Relaxed structures: MgAl2S2Se2

Biaxial strain was applied to MgAl2S2Se2 in the (001) plane. Positive strain is tensile. The atoms and the rest of the lattice relaxed, so that the only stress is the imposed one.

MgAl2S2Se2 (I41md), +1.2% biaxial strain in the (001) plane, relaxed in PBEsol (GPAW):
{"group": "I4_1md", "cell": {"a": 7.461, "c": 10.308}, "sites": [["Al", "8b", 0, 0.2525, 0.3699], ["Mg", "4a", 0, 0, 0.764], ["S", "8b", 0, 0.2185, 0.1336], ["Se", "8b", 0, 0.2697, 0.6145]]}

MgAl2S2Se2 (I41md), +2.4% biaxial strain in the (001) plane, relaxed in PBEsol (GPAW):
{"group": "I4_1md", "cell": {"a": 7.549, "c": 10.135}, "sites": [["Al", "8b", 0, 0.2527, 0.3698], ["Mg", "4a", 0, 0, 0.764], ["S", "8b", 0, 0.2165, 0.131], ["Se", "8b", 0, 0.273, 0.6173]]}

MgAl2S2Se2 (I41md), +3.6% biaxial strain in the (001) plane, relaxed in PBEsol (GPAW):
{"group": "I4_1md", "cell": {"a": 7.638, "c": 9.953}, "sites": [["Al", "8b", 0, 0.2528, 0.3696], ["Mg", "4a", 0, 0, 0.764], ["S", "8b", 0, 0.2145, 0.1281], ["Se", "8b", 0, 0.2762, 0.6203]]}

MgAl2S2Se2 (I41md), +3.6% biaxial strain in the (001) plane, other dimensions held, relaxed in PBEsol (GPAW):
{"group": "I4_1md", "cell": {"a": 7.638, "c": 10.477}, "sites": [["Al", "8b", 0, 0.2533, 0.3703], ["Mg", "4a", 0, 0, 0.7622], ["S", "8b", 0, 0.2181, 0.1346], ["Se", "8b", 0, 0.2728, 0.614]]}
